Monoclinic KAgCl2 from first principles

KAgCl2 was built from NaAgCl2 (Cm; itself made from AgI by substitution) by replacing Na by K.

How was it computed?
Structure relaxed by PBEsol in the program VASP. Also run on that structure: the hybrid HSE06@PBE (GPAW), r2SCAN+D3(BJ) (GPAW) and revPBE (Quantum ESPRESSO).

Computing times, on virtual CPUs of a shared server
Method | k-points | One run
PBEsol (VASP) | 8×8×4 | not given
revPBE (Quantum ESPRESSO) | 8×8×4 | not given
r2SCAN+D3(BJ) (GPAW) | 8×8×4 | 2.2 min on 4 CPUs
HSE06@PBE (GPAW) | 4×4×2 | 54 s on 2 CPUs
One run is the wall time to compute the 4-atom cell from scratch, at fixed geometry with those k-points, plus any analysis of its bands, orbitals and charges, which differs between methods.

A machine-learned potential finds that this structure, once disturbed, distorts and gains at least 75 meV per atom. The relaxed crystal lies within 0.1 Å of the higher symmetry R3m. In a test of crystals so near a higher symmetry, about one in twenty had stopped over 1 meV per atom short of its minimum.

Where are the atoms?
Monoclinic, Cm (No. 8), with a = 7.617 Å, b = 4.399 Å, c = 7.995 Å, β = 108.2°
K 2a (0.878, 0, 0.638)
Cl 2a (0.013, 0, 0.034), 2a (0.484, 0, 0.455)
Ag 2a (0.375, 0, 0.123)

K has 4 Cl at 2.89 to 3.01 Å; Ag has 4 Cl at 2.52 to 2.63 Å.

What is known of its stability?
At 0 K, PBEsol finds a vibration that is very soft or unstable.

What does the calculation predict?
Band gap (eV): PBEsol gives 1.96, HSE06@PBE gives 3.54, r2SCAN+D3(BJ) gives 2.43, revPBE gives 2.25
Formation energy (eV/atom): PBEsol gives −1.094
Volume per atom (Å³): PBEsol gives 31.81
Harmonic-mean electron mass (m_e): PBEsol gives 0.399
Long-wavelength refractive index: PBEsol gives 1.68
Highest TO phonon at Γ (cm⁻¹): PBEsol gives 216

In PBEsol the gap is nearly direct; the valence edge is mainly Ag d and Cl p; the conduction edge is mainly Ag s and Cl s. Local-orbital optB88-vdW in the program CP2K has no result, as its relaxation didn't settle in 14 steps. Local-orbital WC in the program SIESTA has no result, as its relaxation didn't settle in 14 steps.